Relaxed structures: CaTl2Bi2

The crystal structure of CaTl2Bi2 was changed from P63/mmc to I4/mmm or Cmcm. The composition was held, and the atoms and the lattice relaxed within each structure's symmetry.

CaTl2Bi2 (P63/mmc), relaxed in PBEsol (our DFT code):
{"group": "P6_3/mmc", "cell": {"a": 4.716, "c": 18.413}, "sites": [["Bi", "4f", "1/3", "2/3", 0.5962], ["Ca", "2a", 0, 0, 0], ["Tl", "4f", "1/3", "2/3", 0.17]]}

CaTl2Bi2 (P63/mmc), relaxed in HISS (our DFT code):
{"group": "P6_3/mmc", "cell": {"a": 4.69, "c": 18.765}, "sites": [["Bi", "4f", "1/3", "2/3", 0.6031], ["Ca", "2a", 0, 0, 0], ["Tl", "4f", "1/3", "2/3", 0.173]]}

CaTl2Bi2 (I4/mmm), unstable to distortion according to a learned potential, relaxed in r2SCAN (VASP):
{"group": "I4/mmm", "cell": {"a": 4.46, "c": 16.951}, "sites": [["Bi", "4e", 0, 0, 0.4116], ["Ca", "2a", 0, 0, 0], ["Tl", "4d", 0, 0.5, 0.25]]}

CaTl2Bi2 (I4/mmm), unstable to distortion according to a learned potential, relaxed in HSE06 (our DFT code):
{"group": "I4/mmm", "cell": {"a": 4.542, "c": 16.306}, "sites": [["Bi", "4e", 0, 0, 0.4073], ["Ca", "2a", 0, 0, 0], ["Tl", "4d", 0, 0.5, 0.25]]}

CaTl2Bi2 (I4/mmm), unstable to distortion according to a learned potential, relaxed in HISS (our DFT code):
{"group": "I4/mmm", "cell": {"a": 4.56, "c": 16.113}, "sites": [["Bi", "4e", 0, 0, 0.4062], ["Ca", "2a", 0, 0, 0], ["Tl", "4d", 0, 0.5, 0.25]]}

CaTl2Bi2 (Cmcm), relaxed in r2SCAN (VASP) (doubtful: it relaxed to a cell whose proportions differ from the given one's by over 8%):
{"group": "Cmcm", "cell": {"a": 4.619, "b": 29.888, "c": 4.602}, "sites": [["Bi", "4c", 0, 0.2503, 0.25], ["Bi", "4c", 0, 0.3672, 0.75], ["Ca", "4c", 0, 0.1614, 0.75], ["Tl", "4c", 0, 0.0509, 0.25], ["Tl", "4c", 0, 0.4477, 0.25]]}

CaTl2Bi2 (Cmcm), relaxed in HSE06 (our DFT code):
{"group": "Cmcm", "cell": {"a": 4.659, "b": 29.19, "c": 4.608}, "sites": [["Bi", "4c", 0, 0.2506, 0.25], ["Bi", "4c", 0, 0.365, 0.75], ["Ca", "4c", 0, 0.1604, 0.75], ["Tl", "4c", 0, 0.051, 0.25], ["Tl", "4c", 0, 0.4477, 0.25]]}

CaTl2Bi2 (Cmcm), relaxed in HISS (our DFT code) (doubtful: it relaxed to a cell whose proportions differ from the given one's by over 8%):
{"group": "Cmcm", "cell": {"a": 4.607, "b": 29.703, "c": 4.59}, "sites": [["Bi", "4c", 0, 0.2504, 0.25], ["Bi", "4c", 0, 0.3679, 0.75], ["Ca", "4c", 0, 0.1609, 0.75], ["Tl", "4c", 0, 0.0506, 0.25], ["Tl", "4c", 0, 0.4482, 0.25]]}
